Relaxed structures: GaAl3N4

Biaxial strain was applied to GaAl3N4 in the (100) plane. Positive strain is tensile. Indices refer to the conventional cell of the ordered crystal (P-4m2). On the cubic axes of the simpler crystal in which Al and Ga aren't told apart, (100) is of the type {110}. The atoms and the rest of the lattice relaxed, so that the only stress is the imposed one.

GaAl3N4 (P-4m2), relaxed in r2SCAN (VASP):
{"group": "P-4m2", "cell": {"a": 3.115, "c": 8.787}, "sites": [["Al", "1a", 0, 0, 0], ["Al", "2f", 0.5, 0.5, 0.2459], ["Ga", "1d", 0, 0, 0.5], ["N", "2g", 0, 0.5, 0.3672], ["N", "2g", 0, 0.5, 0.8769]]}

GaAl3N4 (P-4m2), -1% biaxial strain in the (100) plane, relaxed in r2SCAN (VASP):
{"group": "Pmm2", "cell": {"a": 3.084, "b": 3.131, "c": 8.699}, "sites": [["Al", "1a", 0, 0, 0.9995], ["Al", "1d", 0.5, 0.5, 0.2453], ["Al", "1d", 0.5, 0.5, 0.7537], ["Ga", "1a", 0, 0, 0.4993], ["N", "1b", 0, 0.5, 0.3677], ["N", "1b", 0, 0.5, 0.8775], ["N", "1c", 0.5, 0, 0.1236], ["N", "1c", 0.5, 0, 0.6334]]}

GaAl3N4 (P-4m2), -1% biaxial strain in the (100) plane, relaxed in PBEsol (VASP):
{"group": "Pmm2", "cell": {"a": 3.088, "b": 3.137, "c": 8.707}, "sites": [["Al", "1a", 0, 0, 0.9994], ["Al", "1d", 0.5, 0.5, 0.2457], ["Al", "1d", 0.5, 0.5, 0.7531], ["Ga", "1a", 0, 0, 0.4993], ["N", "1b", 0, 0.5, 0.3688], ["N", "1b", 0, 0.5, 0.8773], ["N", "1c", 0.5, 0, 0.1239], ["N", "1c", 0.5, 0, 0.6325]]}

GaAl3N4 (P-4m2), +1% biaxial strain in the (100) plane, relaxed in r2SCAN (VASP):
{"group": "Pmm2", "cell": {"a": 3.1, "b": 3.146, "c": 8.875}, "sites": [["Al", "1a", 0, 0, 0.9996], ["Al", "1d", 0.5, 0.5, 0.2456], ["Al", "1d", 0.5, 0.5, 0.7536], ["Ga", "1a", 0, 0, 0.4994], ["N", "1b", 0, 0.5, 0.3678], ["N", "1b", 0, 0.5, 0.8774], ["N", "1c", 0.5, 0, 0.1236], ["N", "1c", 0.5, 0, 0.6331]]}

GaAl3N4 (P-4m2), +1% biaxial strain in the (100) plane, relaxed in PBEsol (VASP):
{"group": "Pmm2", "cell": {"a": 3.104, "b": 3.151, "c": 8.883}, "sites": [["Al", "1a", 0, 0, 0.9995], ["Al", "1d", 0.5, 0.5, 0.2461], ["Al", "1d", 0.5, 0.5, 0.753], ["Ga", "1a", 0, 0, 0.4994], ["N", "1b", 0, 0.5, 0.3689], ["N", "1b", 0, 0.5, 0.8771], ["N", "1c", 0.5, 0, 0.1239], ["N", "1c", 0.5, 0, 0.6322]]}

GaAl3N4 (P-4m2), +2% biaxial strain in the (100) plane, relaxed in r2SCAN (VASP):
{"group": "Pmm2", "cell": {"a": 3.088, "b": 3.177, "c": 8.963}, "sites": [["Al", "1a", 0, 0, 0.9992], ["Al", "1d", 0.5, 0.5, 0.2453], ["Al", "1d", 0.5, 0.5, 0.7531], ["Ga", "1a", 0, 0, 0.499], ["N", "1b", 0, 0.5, 0.3683], ["N", "1b", 0, 0.5, 0.8777], ["N", "1c", 0.5, 0, 0.124], ["N", "1c", 0.5, 0, 0.6334]]}

GaAl3N4 (P-4m2), +2% biaxial strain in the (100) plane, relaxed in PBEsol (VASP):
{"group": "Pmm2", "cell": {"a": 3.09, "b": 3.182, "c": 8.971}, "sites": [["Al", "1a", 0, 0, 0.9991], ["Al", "1d", 0.5, 0.5, 0.2457], ["Al", "1d", 0.5, 0.5, 0.7525], ["Ga", "1a", 0, 0, 0.4989], ["N", "1b", 0, 0.5, 0.3694], ["N", "1b", 0, 0.5, 0.8775], ["N", "1c", 0.5, 0, 0.1243], ["N", "1c", 0.5, 0, 0.6325]]}

GaAl3N4 (P-4m2), +2% biaxial strain in the (100) plane, other dimensions held, relaxed in r2SCAN (VASP):
{"group": "Pmm2", "cell": {"a": 3.115, "b": 3.177, "c": 8.963}, "sites": [["Al", "1a", 0, 0, 0.9995], ["Al", "1d", 0.5, 0.5, 0.2455], ["Al", "1d", 0.5, 0.5, 0.7534], ["Ga", "1a", 0, 0, 0.4993], ["N", "1b", 0, 0.5, 0.368], ["N", "1b", 0, 0.5, 0.8774], ["N", "1c", 0.5, 0, 0.1237], ["N", "1c", 0.5, 0, 0.6332]]}

GaAl3N4 (P-4m2), +2% biaxial strain in the (100) plane, other dimensions held, relaxed in PBEsol (VASP):
{"group": "Pmm2", "cell": {"a": 3.12, "b": 3.182, "c": 8.971}, "sites": [["Al", "1a", 0, 0, 0.9994], ["Al", "1d", 0.5, 0.5, 0.246], ["Al", "1d", 0.5, 0.5, 0.7528], ["Ga", "1a", 0, 0, 0.4993], ["N", "1b", 0, 0.5, 0.369], ["N", "1b", 0, 0.5, 0.8772], ["N", "1c", 0.5, 0, 0.124], ["N", "1c", 0.5, 0, 0.6322]]}
